Relaxed structures from a DFT study of Sb on In's site in InN (P63mc)

They can include metastable forms, forms that only their symmetry keeps from distorting, and reference structures, such as a clean host or a free molecule. Many lattices were held, and may come from another functional.

A supercell with the defect (35 In, 36 N and 1 Sb atoms, charge +2), relaxed in r2SCAN:
72
Lattice="10.6553 0 0 5.3277 9.2278 0 0 0 11.4581" pbc="T T T"
In 3.584 2.082 0.001
In 7.079 2.082 0.001
In 8.845 5.141 0.001
In 12.473 5.141 0.001
In 7.097 8.168 0.001
In 10.659 8.206 0.005
In 14.221 8.168 0.001
N 10.652 2.048 2.023
N 3.548 2.051 2.155
N 7.101 2.051 2.155
N 5.324 5.123 2.157
N 8.873 5.121 2.155
N 12.43 5.121 2.155
N 7.097 8.198 2.155
N 10.652 8.199 2.168
N 14.207 8.198 2.155
In 1.808 1.002 2.853
In 5.324 1.019 2.864
In 8.84 1.002 2.853
In 3.554 4.102 2.867
In 7.093 4.102 2.867
In 10.651 4.139 2.853
In 5.324 7.167 2.867
In 8.878 7.175 2.864
In 12.425 7.175 2.864
N 1.772 1.032 5.008
N 5.331 1.031 5.031
N 8.89 1.032 5.008
N 3.553 4.103 5.033
N 7.109 4.103 5.033
N 10.659 4.096 5.008
N 5.331 7.182 5.033
N 8.881 7.179 5.031
N 12.437 7.179 5.031
In 3.556 2.055 5.716
In 7.107 2.056 5.716
In 10.659 2.054 5.705
In 5.331 5.13 5.716
In 8.882 5.13 5.716
In 12.437 5.13 5.716
In 7.106 8.205 5.716
In 10.659 8.206 5.714
In 14.212 8.205 5.716
N 3.542 2.043 7.902
N 7.106 2.043 7.902
N 10.652 2.047 7.886
N 5.324 5.123 7.888
N 8.882 5.12 7.902
N 12.421 5.12 7.902
N 7.101 8.207 7.902
N 10.652 8.199 7.887
N 14.203 8.206 7.902
In 1.767 1.025 8.537
In 8.881 1.025 8.537
In 10.651 4.092 8.537
In 5.324 1.015 8.566
In 3.552 4.101 8.567
In 7.095 4.101 8.567
In 5.324 7.169 8.567
In 8.881 7.177 8.566
In 12.421 7.177 8.566
N 5.331 1.024 10.749
N 3.554 4.104 10.742
N 7.108 4.103 10.742
N 5.331 7.181 10.742
N 8.887 7.182 10.749
N 12.431 7.182 10.749
N 1.67 1.092 10.794
N 8.993 1.091 10.794
N 10.659 3.977 10.794
Sb 10.659 2.054 11.448
In 5.331 5.13 11.446

A supercell with the defect (95 In, 96 N and 1 Sb atoms, charge +2), relaxed in r2SCAN:
192
Lattice="14.2071 0 0 7.1036 12.3037 0 0 0 17.1871" pbc="T T T"
In 3.581 2.079 0.001
In 10.628 2.08 0.001
In 12.394 5.139 0.001
In 16.022 5.139 0.001
In 8.871 11.24 0
In 19.546 11.24 0
N 14.207 2.05 2.02
N 3.547 2.053 2.155
N 7.103 2.051 2.151
N 10.659 2.054 2.155
N 5.326 5.125 2.154
N 8.879 5.126 2.154
N 12.429 5.122 2.155
N 15.983 5.121 2.156
N 7.103 8.202 2.154
N 10.654 8.201 2.151
N 14.206 8.201 2.161
N 17.759 8.201 2.151
N 8.874 11.279 2.155
N 12.43 11.278 2.161
N 15.984 11.279 2.161
N 19.539 11.279 2.155
In 1.81 1.004 2.858
In 5.335 1.022 2.858
In 8.87 1.022 2.858
In 12.395 1.004 2.859
In 3.56 4.106 2.867
In 7.102 4.101 2.855
In 10.644 4.107 2.867
In 14.205 4.141 2.859
In 5.327 7.176 2.855
In 8.878 7.176 2.855
In 12.428 7.186 2.859
In 15.984 7.185 2.859
In 7.103 10.241 2.866
In 10.661 10.246 2.859
In 17.752 10.246 2.858
In 14.207 10.253 2.86
N 1.764 1.033 5.008
N 5.325 1.027 5.024
N 8.883 1.027 5.024
N 12.444 1.033 5.008
N 3.551 4.101 5.028
N 7.104 4.102 5.024
N 10.657 4.102 5.028
N 14.207 4.088 5.008
N 5.328 7.178 5.024
N 8.881 7.178 5.024
N 12.432 7.175 5.025
N 15.983 7.175 5.025
N 7.104 10.255 5.028
N 10.654 10.256 5.025
N 14.208 10.254 5.028
N 17.762 10.256 5.024
In 3.553 2.053 5.722
In 7.104 2.052 5.722
In 10.655 2.053 5.722
In 14.208 2.052 5.742
In 5.33 5.129 5.722
In 8.877 5.129 5.722
In 12.43 5.128 5.723
In 15.985 5.128 5.722
In 7.104 8.201 5.722
In 10.655 8.203 5.722
In 14.208 8.204 5.722
In 17.76 8.203 5.722
In 8.879 11.278 5.722
In 12.432 11.279 5.722
In 15.984 11.28 5.722
In 19.536 11.278 5.722
N 3.548 2.049 7.891
N 7.103 2.049 7.892
N 10.658 2.049 7.891
N 14.206 2.05 7.905
N 5.325 5.125 7.893
N 8.88 5.125 7.893
N 12.433 5.124 7.892
N 15.98 5.124 7.891
N 7.103 8.203 7.893
N 10.655 8.202 7.892
N 14.206 8.2 7.893
N 17.757 8.202 7.892
N 8.878 11.281 7.891
N 12.429 11.278 7.892
N 15.984 11.279 7.892
N 19.535 11.281 7.891
In 1.779 1.022 8.59
In 5.327 1.024 8.582
In 8.878 1.025 8.582
In 12.426 1.022 8.59
In 3.55 4.1 8.583
In 7.102 4.1 8.581
In 10.655 4.1 8.584
In 14.206 4.105 8.59
In 5.326 7.177 8.581
In 8.879 7.177 8.581
In 12.43 7.177 8.582
In 15.982 7.177 8.582
In 7.103 10.253 8.583
In 10.655 10.252 8.582
In 14.206 10.253 8.578
In 17.758 10.252 8.582
N 1.78 1.024 10.768
N 5.328 1.027 10.758
N 8.881 1.027 10.758
N 12.429 1.024 10.768
N 3.551 4.101 10.762
N 7.104 4.101 10.755
N 10.658 4.101 10.762
N 14.208 4.105 10.768
N 5.328 7.178 10.755
N 8.881 7.178 10.755
N 12.432 7.177 10.759
N 15.984 7.177 10.758
N 7.105 10.256 10.762
N 10.655 10.254 10.758
N 14.208 10.254 10.752
N 17.761 10.254 10.758
In 3.558 2.052 11.444
In 7.104 2.052 11.44
In 10.651 2.052 11.444
In 14.208 2.051 11.423
In 5.331 5.129 11.437
In 8.877 5.129 11.437
In 12.429 5.131 11.444
In 15.987 5.131 11.444
In 7.104 8.2 11.437
In 10.655 8.203 11.44
In 14.208 8.206 11.438
In 17.76 8.203 11.44
In 8.882 11.274 11.444
In 12.434 11.278 11.438
In 15.982 11.278 11.438
In 19.534 11.274 11.444
N 3.547 2.047 13.636
N 7.103 2.049 13.62
N 10.659 2.048 13.636
N 14.206 2.05 13.618
N 5.327 5.126 13.614
N 8.877 5.126 13.614
N 12.434 5.123 13.636
N 15.978 5.123 13.636
N 7.103 8.2 13.614
N 10.655 8.201 13.62
N 14.206 8.203 13.615
N 17.758 8.202 13.62
N 8.878 11.281 13.635
N 12.432 11.277 13.615
N 15.982 11.277 13.615
N 19.535 11.282 13.636
In 1.771 1.026 14.259
In 5.333 1.019 14.299
In 8.873 1.019 14.299
In 12.434 1.026 14.259
In 3.56 4.105 14.298
In 7.102 4.101 14.3
In 10.645 4.106 14.299
In 14.206 4.096 14.259
In 5.327 7.176 14.3
In 8.878 7.176 14.3
In 12.433 7.184 14.299
In 15.98 7.184 14.299
In 7.103 10.241 14.298
In 10.663 10.25 14.299
In 14.207 10.253 14.301
In 17.751 10.25 14.299
N 5.31 1.023 16.478
N 8.9 1.023 16.478
N 1.664 1.09 16.521
N 12.545 1.091 16.521
N 14.207 3.972 16.522
N 3.551 4.101 16.474
N 7.104 4.098 16.476
N 10.657 4.103 16.475
N 5.325 7.18 16.476
N 8.884 7.18 16.476
N 12.444 7.164 16.478
N 15.972 7.164 16.478
N 7.105 10.254 16.474
N 10.651 10.271 16.478
N 14.209 10.254 16.478
N 17.767 10.272 16.478
In 7.105 2.051 17.169
Sb 14.208 2.051 17.174
In 5.338 5.133 17.172
In 8.87 5.133 17.172
In 7.104 8.191 17.172
In 10.657 8.204 17.169
In 14.208 8.21 17.181
In 17.759 8.204 17.169
In 12.438 11.277 17.181
In 15.98 11.277 17.181

A supercell with the defect (35 In, 36 N and 1 Sb atoms, charge +2), relaxed in HSE06 with r2SCAN's correction to the forces for the k-mesh:
72
Lattice="10.6243 0 0 5.3121 9.2009 0 0 0 11.4247" pbc="T T T"
In 3.573 2.077 0.002
In 7.059 2.077 0.002
In 8.819 5.124 0.002
In 12.438 5.124 0.002
In 7.075 8.144 0.002
In 14.181 8.144 0.002
In 10.628 8.182 0.005
N 10.621 2.041 2.009
N 3.538 2.045 2.149
N 7.08 2.045 2.148
N 8.847 5.106 2.148
N 12.394 5.106 2.149
N 7.076 8.175 2.149
N 14.166 8.174 2.149
N 5.309 5.108 2.151
N 10.621 8.175 2.161
In 1.803 0.999 2.843
In 8.814 0.998 2.843
In 10.621 4.128 2.843
In 5.308 1.016 2.856
In 3.544 4.09 2.86
In 7.073 4.09 2.859
In 5.308 7.146 2.859
In 8.852 7.154 2.856
In 12.388 7.155 2.856
N 1.767 1.029 4.992
N 5.316 1.027 5.017
N 8.864 1.029 4.992
N 3.543 4.091 5.019
N 7.088 4.091 5.018
N 10.628 4.084 4.991
N 5.316 7.161 5.019
N 8.855 7.158 5.017
N 12.401 7.158 5.017
In 3.546 2.049 5.699
In 7.086 2.049 5.698
In 10.628 2.048 5.686
In 5.316 5.115 5.699
In 8.856 5.115 5.698
In 12.4 5.115 5.699
In 7.086 8.181 5.699
In 10.628 8.182 5.698
In 14.17 8.181 5.699
N 3.531 2.037 7.88
N 7.086 2.037 7.879
N 10.621 2.042 7.862
N 5.309 5.109 7.866
N 8.857 5.105 7.88
N 12.384 5.105 7.88
N 7.08 8.184 7.88
N 10.621 8.176 7.866
N 14.162 8.184 7.88
In 1.761 1.023 8.511
In 5.308 1.013 8.542
In 8.856 1.023 8.511
In 3.542 4.089 8.542
In 7.075 4.089 8.542
In 10.62 4.079 8.511
In 5.309 7.149 8.542
In 8.856 7.157 8.542
In 12.386 7.156 8.542
N 5.316 1.022 10.719
N 3.544 4.092 10.712
N 7.088 4.091 10.712
N 5.316 7.161 10.712
N 8.86 7.16 10.719
N 12.396 7.161 10.719
N 1.658 1.093 10.766
N 8.973 1.092 10.766
N 10.628 3.958 10.766
Sb 10.628 2.048 11.415
In 5.316 5.115 11.413

A supercell with the defect (35 In, 36 N and 1 Sb atoms, charge +2), relaxed in PBEsol with r2SCAN's correction to the forces for the k-mesh:
72
Lattice="10.6145 0 0 5.3072 9.1924 0 0 0 11.4318" pbc="T T T"
In 3.571 2.074 0.003
In 7.052 2.074 0.003
In 8.811 5.123 0.003
In 12.426 5.122 0.003
In 7.071 8.136 0.003
In 14.166 8.136 0.003
In 10.619 8.175 0.006
N 10.611 2.04 2.029
N 3.535 2.043 2.15
N 7.073 2.043 2.15
N 8.838 5.102 2.15
N 7.069 8.166 2.15
N 14.152 8.166 2.15
N 5.303 5.103 2.151
N 12.383 5.101 2.15
N 10.611 8.167 2.162
In 1.8 0.998 2.849
In 8.806 0.998 2.849
In 10.61 4.123 2.849
In 5.303 1.015 2.859
In 3.54 4.086 2.863
In 7.066 4.086 2.862
In 5.303 7.139 2.862
In 8.844 7.148 2.859
In 12.377 7.148 2.859
N 1.766 1.028 4.996
N 5.311 1.027 5.018
N 8.856 1.028 4.997
N 3.54 4.087 5.021
N 7.082 4.088 5.02
N 10.618 4.081 4.997
N 5.311 7.154 5.02
N 8.847 7.151 5.019
N 12.39 7.151 5.019
In 3.542 2.047 5.704
In 7.079 2.048 5.704
In 10.618 2.046 5.694
In 5.311 5.11 5.704
In 8.847 5.111 5.704
In 12.389 5.111 5.704
In 7.079 8.173 5.704
In 10.618 8.175 5.702
In 14.157 8.173 5.704
N 3.53 2.036 7.881
N 7.078 2.036 7.881
N 10.611 2.039 7.868
N 5.303 5.103 7.868
N 8.847 5.101 7.882
N 12.374 5.101 7.881
N 7.074 8.173 7.881
N 10.611 8.168 7.867
N 14.149 8.173 7.881
In 1.761 1.02 8.518
In 5.303 1.012 8.548
In 8.845 1.02 8.518
In 3.538 4.085 8.549
In 7.068 4.085 8.549
In 10.61 4.077 8.518
In 5.304 7.141 8.548
In 8.848 7.15 8.548
In 12.374 7.15 8.548
N 5.311 1.02 10.722
N 3.541 4.088 10.715
N 7.081 4.089 10.716
N 5.312 7.153 10.715
N 8.854 7.155 10.722
N 12.384 7.155 10.722
N 1.675 1.081 10.763
N 8.948 1.081 10.763
N 10.618 3.975 10.764
Sb 10.619 2.047 11.421
In 5.311 5.111 11.422
